Relaxed structures: AlB2As3

In AlB2As3, a fraction x of the As atoms was replaced by P. Every composition used one cell of 12 atoms with 6 of these sites, and the atoms and the lattice relaxed.

AlB2As3 (Cm), relaxed in HSE06:
{"group": "Cm", "cell": {"a": 6.178, "b": 3.567, "c": 8.988, "beta": 90.02}, "sites": [["Al", "2a", 0.3334, 0, 0.4196], ["As", "2a", 0, 0, 0.998], ["As", "2a", 0.1667, 0.5, 0.3005], ["As", "2a", 0.3332, 0, 0.694], ["B", "2a", 0.1667, 0.5, 0.0701], ["B", "2a", 0.4999, 0.5, 0.7678]]}

AlB2As3 (started in Cm), relaxed in PBEsol (doubtful: it relaxed to a cell whose proportions differ from the given one's by over 8%):
{"group": "P3m1", "cell": {"a": 3.558, "c": 8.991}, "sites": [["Al", "1b", "1/3", "2/3", 0.4203], ["As", "1a", 0, 0, 0.2995], ["As", "1b", "1/3", "2/3", 0.6945], ["As", "1c", "2/3", "1/3", 0.9979], ["B", "1a", 0, 0, 0.0698], ["B", "1c", "2/3", "1/3", 0.768]]}

AlB2As3 (Cm), relaxed in r2SCAN:
{"group": "Cm", "cell": {"a": 6.198, "b": 3.579, "c": 8.993, "beta": 90.02}, "sites": [["Al", "2a", 0.3331, 0, 0.5809], ["As", "2a", 0.1666, 0.5, 0.6985], ["As", "2a", 0.3336, 0, 0.3069], ["As", "2a", 0.5, 0.5, 0.002], ["B", "2a", 0.0002, 0, 0.2324], ["B", "2a", 0.1666, 0.5, 0.9293]]}

AlB2As3 (Cm), relaxed in r2SCAN+rVV10:
{"group": "Cm", "cell": {"a": 6.183, "b": 3.57, "c": 8.978, "beta": 90.01}, "sites": [["Al", "2a", 0.3334, 0, 0.4193], ["As", "2a", 0, 0, 0.998], ["As", "2a", 0.1667, 0.5, 0.3013], ["As", "2a", 0.3333, 0, 0.6932], ["B", "2a", 0.1667, 0.5, 0.0705], ["B", "2a", 0.5, 0.5, 0.7676]]}

Al2B4As5P (Cm), relaxed in PBEsol (doubtful: it relaxed to a cell whose proportions differ from the given one's by over 8%):
{"group": "Cm", "cell": {"a": 18.9, "b": 3.518, "c": 6.101, "beta": 108.82}, "sites": [["Al", "2a", 0.2099, 0, 0.5453], ["Al", "2a", 0.2117, 0.5, 0.043], ["As", "2a", 0.1481, 0, 0.8171], ["As", "2a", 0.1487, 0.5, 0.3124], ["As", "2a", 0.3485, 0, 0.6835], ["As", "2a", 0.3486, 0.5, 0.1802], ["As", "2a", 0.4984, 0, 0.5001], ["B", "2a", 0.0327, 0.5, 0.1889], ["B", "2a", 0.0329, 0, 0.7106], ["B", "2a", 0.3838, 0, 0.3845], ["B", "2a", 0.3884, 0.5, 0.8877], ["P", "2a", 0.4983, 0.5, 0.9967]]}

Al2B4As5P (Cm), relaxed in r2SCAN:
{"group": "Cm", "cell": {"a": 18.891, "b": 3.547, "c": 6.145, "beta": 108.97}, "sites": [["Al", "2a", 0.209, 0, 0.544], ["Al", "2a", 0.2107, 0.5, 0.0424], ["As", "2a", 0.1495, 0, 0.8186], ["As", "2a", 0.1498, 0.5, 0.3141], ["As", "2a", 0.3477, 0, 0.6824], ["As", "2a", 0.3478, 0.5, 0.1796], ["As", "2a", 0.4985, 0, 0.5004], ["B", "2a", 0.0334, 0.5, 0.19], ["B", "2a", 0.0336, 0, 0.7106], ["B", "2a", 0.3836, 0, 0.3843], ["B", "2a", 0.388, 0.5, 0.887], ["P", "2a", 0.4983, 0.5, 0.9964]]}

Al2B4As5P (Cm), relaxed in r2SCAN+rVV10:
{"group": "Cm", "cell": {"a": 18.861, "b": 3.538, "c": 6.13, "beta": 108.95}, "sites": [["Al", "2a", 0.2092, 0, 0.5442], ["Al", "2a", 0.2109, 0.5, 0.0425], ["As", "2a", 0.1494, 0, 0.8185], ["As", "2a", 0.1497, 0.5, 0.3141], ["As", "2a", 0.3477, 0, 0.6825], ["As", "2a", 0.3479, 0.5, 0.1796], ["As", "2a", 0.4985, 0, 0.5003], ["B", "2a", 0.0333, 0.5, 0.19], ["B", "2a", 0.0335, 0, 0.7105], ["B", "2a", 0.3836, 0, 0.3843], ["B", "2a", 0.3879, 0.5, 0.887], ["P", "2a", 0.4984, 0.5, 0.9965]]}

Al2B4As3P3 (Cm), relaxed in PBEsol (doubtful: it relaxed to a cell whose proportions differ from the given one's by over 8%):
{"group": "Cm", "cell": {"a": 18.596, "b": 3.458, "c": 6.011, "beta": 108.75}, "sites": [["Al", "2a", 0.2871, 0, 0.9687], ["Al", "2a", 0.2914, 0.5, 0.4434], ["As", "2a", 0.0013, 0.5, 0.5012], ["As", "2a", 0.1525, 0.5, 0.3145], ["As", "2a", 0.3492, 0, 0.6902], ["B", "2a", 0.1125, 0, 0.1038], ["B", "2a", 0.1188, 0.5, 0.6276], ["B", "2a", 0.4651, 0.5, 0.2865], ["B", "2a", 0.4662, 0, 0.8103], ["P", "2a", 0.0012, 0, 0.0009], ["P", "2a", 0.1514, 0, 0.823], ["P", "2a", 0.3533, 0.5, 0.1799]]}

Al2B4As3P3 (Cm), relaxed in r2SCAN:
{"group": "Cm", "cell": {"a": 18.599, "b": 3.492, "c": 6.052, "beta": 108.96}, "sites": [["Al", "2a", 0.2881, 0, 0.9666], ["Al", "2a", 0.2923, 0.5, 0.447], ["As", "2a", 0.0011, 0.5, 0.5007], ["As", "2a", 0.1533, 0.5, 0.316], ["As", "2a", 0.3486, 0, 0.6876], ["B", "2a", 0.113, 0, 0.1054], ["B", "2a", 0.1187, 0.5, 0.627], ["B", "2a", 0.4641, 0.5, 0.2865], ["B", "2a", 0.4659, 0, 0.8095], ["P", "2a", 0.0013, 0, 0.0013], ["P", "2a", 0.1522, 0, 0.8238], ["P", "2a", 0.3514, 0.5, 0.1786]]}

Al2B4AsP5 (Cm), relaxed in PBEsol (doubtful: it relaxed to a cell whose proportions differ from the given one's by over 8%):
{"group": "Cm", "cell": {"a": 18.313, "b": 3.418, "c": 5.922, "beta": 108.85}, "sites": [["Al", "2a", 0.2096, 0, 0.5446], ["Al", "2a", 0.2113, 0.5, 0.0429], ["As", "2a", 0.4992, 0, 0.5003], ["B", "2a", 0.0358, 0.5, 0.1924], ["B", "2a", 0.0363, 0, 0.7134], ["B", "2a", 0.3804, 0, 0.3811], ["B", "2a", 0.3849, 0.5, 0.8841], ["P", "2a", 0.1491, 0, 0.8182], ["P", "2a", 0.1493, 0.5, 0.3134], ["P", "2a", 0.3475, 0, 0.6822], ["P", "2a", 0.3476, 0.5, 0.1795], ["P", "2a", 0.4991, 0.5, 0.9979]]}

Al2B4AsP5 (Cm), relaxed in r2SCAN:
{"group": "Cm", "cell": {"a": 18.334, "b": 3.441, "c": 5.961, "beta": 108.96}, "sites": [["Al", "2a", 0.209, 0, 0.5437], ["Al", "2a", 0.2106, 0.5, 0.0425], ["As", "2a", 0.4992, 0, 0.5006], ["B", "2a", 0.0362, 0.5, 0.1932], ["B", "2a", 0.0368, 0, 0.7134], ["B", "2a", 0.3804, 0, 0.3811], ["B", "2a", 0.3847, 0.5, 0.8839], ["P", "2a", 0.1501, 0, 0.8191], ["P", "2a", 0.1502, 0.5, 0.3146], ["P", "2a", 0.3468, 0, 0.6813], ["P", "2a", 0.3468, 0.5, 0.1789], ["P", "2a", 0.4992, 0.5, 0.9977]]}

Al2B4AsP5 (Cm), relaxed in r2SCAN+rVV10:
{"group": "Cm", "cell": {"a": 18.312, "b": 3.434, "c": 5.949, "beta": 108.94}, "sites": [["Al", "2a", 0.2091, 0, 0.5439], ["Al", "2a", 0.2107, 0.5, 0.0426], ["As", "2a", 0.4992, 0, 0.5005], ["B", "2a", 0.0361, 0.5, 0.1931], ["B", "2a", 0.0367, 0, 0.7133], ["B", "2a", 0.3804, 0, 0.381], ["B", "2a", 0.3847, 0.5, 0.8839], ["P", "2a", 0.15, 0, 0.819], ["P", "2a", 0.1501, 0.5, 0.3146], ["P", "2a", 0.3468, 0, 0.6814], ["P", "2a", 0.3469, 0.5, 0.1789], ["P", "2a", 0.4992, 0.5, 0.9978]]}

AlB2P3 (P3m1), relaxed in r2SCAN+rVV10:
{"group": "P3m1", "cell": {"a": 3.402, "c": 8.606}, "sites": [["Al", "1a", 0, 0, 0.5794], ["B", "1b", "1/3", "2/3", 0.231], ["B", "1c", "2/3", "1/3", 0.931], ["P", "1a", 0, 0, 0.3039], ["P", "1b", "1/3", "2/3", 0.0027], ["P", "1c", "2/3", "1/3", 0.702]]}
